Relaxed structures: ZnV2O4

In ZnV2O4, one V atom in 8 was replaced by Ga or Ru. All runs used one cell of 28 atoms, in which the atoms and the lattice relaxed.

Ga substituting for V in ZnV2O4 (I41/amd), 1 in 8, spin-polarized, relaxed in PBEsol:
{"group": "P2/m", "cell": {"a": 5.91, "b": 5.806, "c": 8.33, "beta": 90.68}, "sites": [["Ga", "1d", 0.5, 0, 0], ["O", "2m", 0.0194, 0, 0.2419], ["O", "2m", 0.467, 0, 0.2392], ["O", "2n", 0.0046, 0.5, 0.2575], ["O", "2n", 0.4795, 0.5, 0.2598], ["O", "4o", 0.2498, 0.2686, 0.4949], ["O", "4o", 0.2523, 0.2291, 0.0129], ["V", "1a", 0, 0, 0], ["V", "1f", 0, 0.5, 0.5], ["V", "1h", 0.5, 0.5, 0.5], ["V", "4o", 0.2406, 0.2624, 0.2558], ["Zn", "2m", 0.2573, 0, 0.6337], ["Zn", "2n", 0.2616, 0.5, 0.8809]]}

Ga substituting for V in ZnV2O4 (I41/amd), 1 in 8, spin-polarized, relaxed in r2SCAN (doubtful: the cells may be in different spin or electronic states, so their differences needn't come from the stated change):
{"group": "P2/m", "cell": {"a": 5.912, "b": 5.879, "c": 8.457, "beta": 90.28}, "sites": [["Ga", "1d", 0.5, 0, 0], ["O", "2m", 0.0164, 0, 0.2389], ["O", "2m", 0.4753, 0, 0.2375], ["O", "2n", 0.0179, 0.5, 0.2555], ["O", "2n", 0.481, 0.5, 0.2638], ["O", "4o", 0.2469, 0.2688, 0.4911], ["O", "4o", 0.2545, 0.2277, 0.0097], ["V", "1a", 0, 0, 0], ["V", "1f", 0, 0.5, 0.5], ["V", "1h", 0.5, 0.5, 0.5], ["V", "4o", 0.2449, 0.2523, 0.2512], ["Zn", "2m", 0.2543, 0, 0.6279], ["Zn", "2n", 0.2557, 0.5, 0.8777]]}

Ru substituting for V in ZnV2O4 (I41/amd), 1 in 8, spin-polarized, relaxed in PBEsol:
{"group": "P2/m", "cell": {"a": 5.843, "b": 5.872, "c": 8.371, "beta": 90.94}, "sites": [["O", "2m", 0.0086, 0, 0.2474], ["O", "2m", 0.4771, 0, 0.2398], ["O", "2n", 0.013, 0.5, 0.2598], ["O", "2n", 0.4677, 0.5, 0.2595], ["O", "4o", 0.2498, 0.2688, 0.4868], ["O", "4o", 0.2606, 0.2383, 0.0076], ["Ru", "1a", 0, 0, 0], ["V", "1d", 0.5, 0, 0], ["V", "1f", 0, 0.5, 0.5], ["V", "1h", 0.5, 0.5, 0.5], ["V", "4o", 0.2404, 0.246, 0.2452], ["Zn", "2m", 0.2599, 0, 0.6193], ["Zn", "2n", 0.261, 0.5, 0.8693]]}

Ru substituting for V in ZnV2O4 (I41/amd), 1 in 8, spin-polarized, relaxed in r2SCAN (doubtful: the cells may be in different spin or electronic states, so their differences needn't come from the stated change):
{"group": "P2/m", "cell": {"a": 5.9, "b": 5.912, "c": 8.441, "beta": 91.28}, "sites": [["O", "2m", 0.0126, 0, 0.247], ["O", "2m", 0.4765, 0, 0.2405], ["O", "2n", 0.0094, 0.5, 0.2631], ["O", "2n", 0.4648, 0.5, 0.2575], ["O", "4o", 0.2518, 0.2695, 0.4867], ["O", "4o", 0.2608, 0.2379, 0.0088], ["Ru", "1a", 0, 0, 0], ["V", "1d", 0.5, 0, 0], ["V", "1f", 0, 0.5, 0.5], ["V", "1h", 0.5, 0.5, 0.5], ["V", "4o", 0.2403, 0.2464, 0.2453], ["Zn", "2m", 0.2593, 0, 0.62], ["Zn", "2n", 0.2627, 0.5, 0.87]]}
